Ti4CrFe2Cu (R3m)

Ti4CrFe2Cu was derived from Ti4CrFe2Ni (R3m; itself made from Ti2MnCo by substitution) by replacing Ni by Cu.

Method
The geometry is from PBE (420 eV cutoff) under symmetry constraints. Values from the machine-learned potential SevenNet-0 follow a separate relaxation.

Computing times, on virtual CPUs of a shared Intel Xeon (Granite Rapids) server
Method | k-points | One run
PBE | 11×11×11 | 85 s on 4 CPUs
r2SCAN | 11×11×11 | 5.9 min on 1 CPU
SevenNet-0 | n/a | under 1 s on 1 CPU
One run is the wall time to compute the 8-atom cell from scratch, at fixed geometry with those k-points, plus any analysis of its bands, orbitals and charges, which differs between methods.

The density of states is a broadened average over interpolated bands, and can be 20% or more from the value at the Fermi level itself. The properties listed below are for a state with no moment on Cr or Fe.

Structure
The crystal is trigonal (R3m). Its primitive cell in POSCAR format:
Ti4CrFe2Cu
1.0
4.2522 0 0
2.1261 -3.6825 0
0 2.455 -6.8941
Ti Cr Fe Cu
4 1 2 1
Direct
0.6225 0.755 0.1325
0.8775 0.245 0.3675
0.1277 0.7446 0.6168
0.3712 0.2577 0.8865
0.4995 0.0009 0.5014
0 0.9999 0.9999
0.2514 0.4973 0.2459
0.7502 0.4996 0.7494

Stability
At 0 K, SevenNet-0 finds no imaginary vibration in a supercell of 32 atoms.

Properties
Property | PBE | SevenNet-0
Formation energy (eV/atom) | −0.198 | −0.290
Volume per atom (Å³) | 13.49 | 13.45
Bulk modulus (GPa) | n/a | 156
Density of states at E_F (states/eV per atom) | 0.83 | n/a

It has no band gap in PBE.